Relaxed structures: Zr2CuTe4

In Zr2CuTe4, one Cu atom in 4 was replaced by Li, Ni or Zn. All runs used one cell of 28 atoms, in which the atoms and the lattice relaxed.

Zr2CuTe4 (I41/amd), relaxed in r2SCAN (our DFT code):
{"group": "I4_1/amd", "origin": 2, "cell": {"a": 8.279, "c": 11.724}, "sites": [["Cu", "4b", 0, 0.25, 0.375], ["Te", "16h", 0, 0.0005, 0.7506], ["Zr", "8c", 0, 0, 0]]}

Zr2CuTe4 (I41/amd), relaxed in PBEsol (our DFT code):
{"group": "I4_1/amd", "origin": 2, "cell": {"a": 8.163, "c": 11.571}, "sites": [["Cu", "4b", 0, 0.25, 0.375], ["Te", "16h", 0, 0.0009, 0.2498], ["Zr", "8c", 0, 0, 0]]}

Zr2CuTe4 (I41/amd), relaxed in HSE06 (our DFT code):
{"group": "I4_1/amd", "origin": 2, "cell": {"a": 8.269, "c": 11.712}, "sites": [["Cu", "4b", 0, 0.25, 0.375], ["Te", "16h", 0, 0.002, 0.7513], ["Zr", "8c", 0, 0, 0]]}

Li substituting for Cu in Zr2CuTe4 (I41/amd), 1 in 4, relaxed in r2SCAN (our DFT code):
{"group": "P-4m2", "cell": {"a": 8.308, "c": 11.786}, "sites": [["Cu", "1b", 0.5, 0.5, 0], ["Cu", "2g", 0, 0.5, 0.7482], ["Li", "1d", 0, 0, 0.5], ["Te", "4j", 0, 0.2492, 0.874], ["Te", "4j", 0, 0.2561, 0.369], ["Te", "4k", 0.249, 0.5, 0.124], ["Te", "4k", 0.25, 0.5, 0.6222], ["Zr", "4j", 0, 0.2493, 0.121], ["Zr", "4k", 0.2519, 0.5, 0.372]]}

Li substituting for Cu in Zr2CuTe4 (I41/amd), 1 in 4, relaxed in PBEsol (our DFT code):
{"group": "P-4m2", "cell": {"a": 8.188, "c": 11.628}, "sites": [["Cu", "1b", 0.5, 0.5, 0], ["Cu", "2g", 0, 0.5, 0.7482], ["Li", "1d", 0, 0, 0.5], ["Te", "4j", 0, 0.2508, 0.8735], ["Te", "4j", 0, 0.2539, 0.3698], ["Te", "4k", 0.2485, 0.5, 0.6227], ["Te", "4k", 0.2503, 0.5, 0.1238], ["Zr", "4j", 0, 0.2491, 0.1212], ["Zr", "4k", 0.2518, 0.5, 0.3724]]}

Li substituting for Cu in Zr2CuTe4 (I41/amd), 1 in 4, relaxed in SG4 (VASP):
{"group": "P-4m2", "cell": {"a": 8.173, "c": 11.614}, "sites": [["Cu", "1b", 0.5, 0.5, 0], ["Cu", "2g", 0, 0.5, 0.7475], ["Li", "1d", 0, 0, 0.5], ["Te", "4j", 0, 0.2516, 0.8731], ["Te", "4j", 0, 0.2528, 0.3697], ["Te", "4k", 0.2484, 0.5, 0.6223], ["Te", "4k", 0.2503, 0.5, 0.1233], ["Zr", "4j", 0, 0.2483, 0.1207], ["Zr", "4k", 0.2511, 0.5, 0.3718]]}

Li substituting for Cu in Zr2CuTe4 (I41/amd), 1 in 4, relaxed in HSE06 (our DFT code) (doubtful: this method may have relaxed the cell to another structure than the given one):
{"group": "P-4m2", "cell": {"a": 8.308, "c": 11.74}, "sites": [["Cu", "1b", 0.5, 0.5, 0], ["Cu", "2g", 0, 0.5, 0.7333], ["Li", "1d", 0, 0, 0.5], ["Te", "4j", 0, 0.254, 0.8648], ["Te", "4j", 0, 0.256, 0.3639], ["Te", "4k", 0.2381, 0.5, 0.1153], ["Te", "4k", 0.2577, 0.5, 0.6145], ["Zr", "4j", 0, 0.2294, 0.1089], ["Zr", "4k", 0.2469, 0.5, 0.3572]]}

Ni substituting for Cu in Zr2CuTe4 (I41/amd), 1 in 4, relaxed in r2SCAN (our DFT code):
{"group": "P-4m2", "cell": {"a": 8.254, "c": 11.684}, "sites": [["Cu", "1b", 0.5, 0.5, 0], ["Cu", "2g", 0, 0.5, 0.7481], ["Ni", "1d", 0, 0, 0.5], ["Te", "4j", 0, 0.2435, 0.3776], ["Te", "4j", 0, 0.2504, 0.8763], ["Te", "4k", 0.2495, 0.5, 0.1251], ["Te", "4k", 0.2535, 0.5, 0.6243], ["Zr", "4j", 0, 0.2499, 0.1276], ["Zr", "4k", 0.2422, 0.5, 0.3738]]}

Ni substituting for Cu in Zr2CuTe4 (I41/amd), 1 in 4, relaxed in PBEsol (our DFT code):
{"group": "P-4m2", "cell": {"a": 8.146, "c": 11.524}, "sites": [["Cu", "1b", 0.5, 0.5, 0], ["Cu", "2g", 0, 0.5, 0.7479], ["Ni", "1d", 0, 0, 0.5], ["Te", "4j", 0, 0.2423, 0.3778], ["Te", "4j", 0, 0.2516, 0.8753], ["Te", "4k", 0.2504, 0.5, 0.1241], ["Te", "4k", 0.2527, 0.5, 0.6247], ["Zr", "4j", 0, 0.2501, 0.127], ["Zr", "4k", 0.2423, 0.5, 0.3733]]}

Ni substituting for Cu in Zr2CuTe4 (I41/amd), 1 in 4, relaxed in SG4 (VASP):
{"group": "P-4m2", "cell": {"a": 8.133, "c": 11.501}, "sites": [["Cu", "1b", 0.5, 0.5, 0], ["Cu", "2g", 0, 0.5, 0.746], ["Ni", "1d", 0, 0, 0.5], ["Te", "4j", 0, 0.2414, 0.3773], ["Te", "4j", 0, 0.2526, 0.8743], ["Te", "4k", 0.25, 0.5, 0.1231], ["Te", "4k", 0.2534, 0.5, 0.6242], ["Zr", "4j", 0, 0.2489, 0.1258], ["Zr", "4k", 0.2411, 0.5, 0.3723]]}

Ni substituting for Cu in Zr2CuTe4 (I41/amd), 1 in 4, relaxed in HSE06 (our DFT code):
{"group": "P-4m2", "cell": {"a": 8.241, "c": 11.669}, "sites": [["Cu", "1b", 0.5, 0.5, 0], ["Cu", "2g", 0, 0.5, 0.7482], ["Ni", "1d", 0, 0, 0.5], ["Te", "4j", 0, 0.2433, 0.3779], ["Te", "4j", 0, 0.249, 0.8779], ["Te", "4k", 0.2481, 0.5, 0.1263], ["Te", "4k", 0.2558, 0.5, 0.6238], ["Zr", "4j", 0, 0.2501, 0.1293], ["Zr", "4k", 0.2407, 0.5, 0.3745]]}

Zn substituting for Cu in Zr2CuTe4 (I41/amd), 1 in 4, relaxed in r2SCAN (our DFT code):
{"group": "P-4m2", "cell": {"a": 8.309, "c": 11.734}, "sites": [["Cu", "1b", 0.5, 0.5, 0], ["Cu", "2g", 0, 0.5, 0.7607], ["Te", "4j", 0, 0.2448, 0.8778], ["Te", "4j", 0, 0.2623, 0.376], ["Te", "4k", 0.2439, 0.5, 0.632], ["Te", "4k", 0.2511, 0.5, 0.1302], ["Zn", "1d", 0, 0, 0.5], ["Zr", "4j", 0, 0.2554, 0.127], ["Zr", "4k", 0.2708, 0.5, 0.3875]]}

Zn substituting for Cu in Zr2CuTe4 (I41/amd), 1 in 4, relaxed in PBEsol (our DFT code):
{"group": "P-4m2", "cell": {"a": 8.2, "c": 11.58}, "sites": [["Cu", "1b", 0.5, 0.5, 0], ["Cu", "2g", 0, 0.5, 0.7602], ["Te", "4j", 0, 0.2456, 0.8771], ["Te", "4j", 0, 0.2622, 0.3764], ["Te", "4k", 0.2427, 0.5, 0.6314], ["Te", "4k", 0.2531, 0.5, 0.1297], ["Zn", "1d", 0, 0, 0.5], ["Zr", "4j", 0, 0.2554, 0.1268], ["Zr", "4k", 0.2693, 0.5, 0.3856]]}

Zn substituting for Cu in Zr2CuTe4 (I41/amd), 1 in 4, relaxed in SG4 (VASP):
{"group": "P-4m2", "cell": {"a": 8.188, "c": 11.554}, "sites": [["Cu", "1b", 0.5, 0.5, 0], ["Cu", "2g", 0, 0.5, 0.7614], ["Te", "4j", 0, 0.2451, 0.8772], ["Te", "4j", 0, 0.2628, 0.3772], ["Te", "4k", 0.242, 0.5, 0.6321], ["Te", "4k", 0.2538, 0.5, 0.13], ["Zn", "1d", 0, 0, 0.5], ["Zr", "4j", 0, 0.256, 0.1275], ["Zr", "4k", 0.27, 0.5, 0.3862]]}

Zn substituting for Cu in Zr2CuTe4 (I41/amd), 1 in 4, relaxed in HSE06 (our DFT code):
{"group": "P-4m2", "cell": {"a": 8.31, "c": 11.703}, "sites": [["Cu", "1b", 0.5, 0.5, 0], ["Cu", "2g", 0, 0.5, 0.7665], ["Te", "4j", 0, 0.2405, 0.8806], ["Te", "4j", 0, 0.2672, 0.3789], ["Te", "4k", 0.2462, 0.5, 0.6376], ["Te", "4k", 0.2491, 0.5, 0.1324], ["Zn", "1d", 0, 0, 0.5], ["Zr", "4j", 0, 0.2581, 0.1311], ["Zr", "4k", 0.2776, 0.5, 0.3937]]}
